Relaxed structures: In2GaP2As

One point defect at a time was put into In2GaP2As: P vacancy (next to 3 Ga and 1 In); In-on-As antisite; In vacancy (next to 3 As and 1 P). The perfect cell has 24 atoms. Its lattice was held, and the atoms relaxed.

In2GaP2As (P3m1), relaxed in r2SCAN (VASP):
{"group": "P3m1", "cell": {"a": 4.115, "c": 10.13}, "sites": [["As", "1c", "2/3", "1/3", 0.5805], ["Ga", "1a", 0, 0, 0.0015], ["In", "1b", "1/3", "2/3", 0.68], ["In", "1c", "2/3", "1/3", 0.3214], ["P", "1a", 0, 0, 0.2343], ["P", "1b", "1/3", "2/3", 0.9322]]}

A neutral P vacancy (next to 3 Ga and 1 In) in In2GaP2As (P3m1), 24-atom cell, relaxed in r2SCAN (VASP):
{"group": "P3m1", "cell": {"a": 8.229, "c": 10.13}, "sites": [["As", "1c", "2/3", "1/3", 0.4226], ["As", "3d", 0.1517, 0.3034, 0.4113], ["Ga", "1b", "1/3", "2/3", 0.9929], ["Ga", "3d", 0.3586, 0.1793, 0.0067], ["In", "1a", 0, 0, 0.2419], ["In", "1c", "2/3", "1/3", 0.6836], ["In", "3d", 0.009, 0.5045, 0.3345], ["In", "3d", 0.164, 0.328, 0.674], ["P", "1b", "1/3", "2/3", 0.7576], ["P", "3d", 0.0028, 0.5014, 0.0772], ["P", "3d", 0.3305, 0.1652, 0.7743]]}

A neutral P vacancy (next to 3 Ga and 1 In) in In2GaP2As (P3m1), 24-atom cell, relaxed in PBEsol (VASP):
{"group": "P3m1", "cell": {"a": 8.201, "c": 10.092}, "sites": [["As", "1c", "2/3", "1/3", 0.4242], ["As", "3d", 0.1463, 0.2926, 0.4095], ["Ga", "1b", "1/3", "2/3", 0.9937], ["Ga", "3d", 0.3501, 0.175, 0.0126], ["In", "1a", 0, 0, 0.2128], ["In", "1c", "2/3", "1/3", 0.6885], ["In", "3d", 0.0122, 0.5061, 0.3345], ["In", "3d", 0.1633, 0.3267, 0.6741], ["P", "1b", "1/3", "2/3", 0.7561], ["P", "3d", 0.0044, 0.5022, 0.0776], ["P", "3d", 0.3293, 0.1646, 0.7774]]}

A neutral In-on-As antisite in In2GaP2As (P3m1), 24-atom cell, relaxed in r2SCAN (VASP):
{"group": "P3m1", "cell": {"a": 8.229, "c": 10.13}, "sites": [["As", "3d", 0.5013, 0.0027, 0.4198], ["Ga", "1c", "2/3", "1/3", 0.9887], ["Ga", "3d", 0.1697, 0.3393, 0.0015], ["In", "1a", 0, 0, 0.436], ["In", "1a", 0, 0, 0.6981], ["In", "1b", "1/3", "2/3", 0.3254], ["In", "3d", 0.0015, 0.5008, 0.6798], ["In", "3d", 0.3395, 0.1698, 0.3071], ["P", "1b", "1/3", "2/3", 0.0761], ["P", "1c", "2/3", "1/3", 0.7585], ["P", "3d", 0.1691, 0.3382, 0.7716], ["P", "3d", 0.3375, 0.1688, 0.0594]]}

A neutral In-on-As antisite in In2GaP2As (P3m1), 24-atom cell, relaxed in PBEsol (VASP):
{"group": "P3m1", "cell": {"a": 8.201, "c": 10.092}, "sites": [["As", "3d", 0.3293, 0.1646, 0.4192], ["Ga", "1a", 0, 0, 0.9895], ["Ga", "3d", 0.5034, 0.0069, 0.0021], ["In", "1b", "1/3", "2/3", 0.4392], ["In", "1b", "1/3", "2/3", 0.7016], ["In", "1c", "2/3", "1/3", 0.3265], ["In", "3d", 0.165, 0.3299, 0.306], ["In", "3d", 0.3344, 0.1672, 0.679], ["P", "1a", 0, 0, 0.7587], ["P", "1c", "2/3", "1/3", 0.0769], ["P", "3d", 0.1649, 0.3298, 0.0581], ["P", "3d", 0.5029, 0.0057, 0.7714]]}

A neutral In vacancy (next to 3 As and 1 P) in In2GaP2As (P3m1), 24-atom cell, relaxed in r2SCAN (VASP):
{"group": "P3m1", "cell": {"a": 8.229, "c": 10.13}, "sites": [["As", "1c", "2/3", "1/3", 0.4215], ["As", "3d", 0.1431, 0.2861, 0.409], ["Ga", "1b", "1/3", "2/3", 0.9961], ["Ga", "3d", 0.3266, 0.1633, 0.0047], ["In", "1c", "2/3", "1/3", 0.685], ["In", "3d", 0.0086, 0.5043, 0.3257], ["In", "3d", 0.1656, 0.3311, 0.6701], ["P", "1a", 0, 0, 0.0785], ["P", "1b", "1/3", "2/3", 0.7594], ["P", "3d", 0.0003, 0.5002, 0.0696], ["P", "3d", 0.3293, 0.1647, 0.7676]]}

A neutral In vacancy (next to 3 As and 1 P) in In2GaP2As (P3m1), 24-atom cell, relaxed in PBEsol (VASP):
{"group": "P3m1", "cell": {"a": 8.201, "c": 10.092}, "sites": [["As", "1c", "2/3", "1/3", 0.4224], ["As", "3d", 0.1356, 0.2711, 0.4054], ["Ga", "1b", "1/3", "2/3", 0.9952], ["Ga", "3d", 0.3246, 0.1623, 0.0064], ["In", "1c", "2/3", "1/3", 0.6867], ["In", "3d", 0.0129, 0.5065, 0.327], ["In", "3d", 0.165, 0.33, 0.6675], ["P", "1a", 0, 0, 0.0867], ["P", "1b", "1/3", "2/3", 0.7561], ["P", "3d", 0.0005, 0.5003, 0.0698], ["P", "3d", 0.3281, 0.164, 0.7684]]}
